Tetragonal AgCuHgPbSe4 from first principles

This crystal was built from AgCuHgGeSe4 (I-4) by replacing Ge by Pb.

Method
Our DFT code relaxed the cell in r2SCAN, with our DFT code's soft PAW datasets, plane waves to 500 eV, Gaussian smearing of 0.1 eV. A copy was also relaxed with PBEsol (our DFT code).

Computing times, on virtual CPUs of a shared AMD EPYC server
Method | k-points | One run
r2SCAN (our DFT code) | 9×9×9 | 2.5 min on 2 CPUs
PBEsol (our DFT code) | 9×9×9 | 2.6 min on 1 CPU
r2SCAN+SOC (our DFT code) | 9×9×9 | 3.9 min on 4 CPUs
HSE06 (our DFT code) | 9×9×9 | 2.2 min on 16 CPUs
One run is the wall time to compute the 8-atom cell from scratch, at fixed geometry with those k-points, plus any analysis of its bands, orbitals and charges, which differs between methods.

For the thermal conductivity, force constants were fitted to randomly displaced supercells, with k-meshes of their own, for the phonons' Boltzmann equation with three-phonon, four-phonon and isotope scattering. The crystal is perfect, ordered and at its 0 K volume, and conduction and scattering by electrons are left out. With r2SCAN or PBEsol, half of about 90 measured crystals came within a fifth and nine in ten within a factor of 2, not counting the softest and most anharmonic, for which no value is given. Heat that tunnels between modes is added, by Wigner's formula. Where a gap was too narrow for Born charges, long-range dipole forces are left out, which in tests changed a value by up to about 10%. A random alloy can conduct several times less than an ordered one, and tens of times less if its masses differ widely. A learned potential lacks long-range dipole forces, and is typically 10 to 25% from DFT.

Structure
The crystal is tetragonal (I-4). Its primitive cell in extended XYZ format, in Å:
8
Lattice="-3.0413 3.0413 5.8768 3.0413 -3.0413 5.8768 3.0413 3.0413 -5.8768" pbc="T T T"
Cu 0 0 5.877
Pb 0 3.041 2.938
Se 4.446 1.609 1.301
Se 1.609 1.637 -1.301
Se -1.405 1.433 7.178
Se 1.433 1.405 4.576
Ag 0 0 0
Hg 3.041 0 2.938

Properties
Property | Method and value
Formation energy (eV/atom) | r2SCAN gives −0.248, PBEsol gives −0.157
Volume per atom (Å³) | r2SCAN gives 27.18, PBEsol gives 26.44
Mean lattice thermal conductivity at 300 K (W/(m K)) | r2SCAN gives 0.877, PBEsol gives 1.259
Bulk modulus (GPa) | PBEsol gives 55

It has no band gap in r2SCAN. BEEF-vdW in the program VASP disagrees on the volume per atom, giving 29.10 Å³.

Stability
At 0 K, r2SCAN finds no imaginary vibration at the zone centre.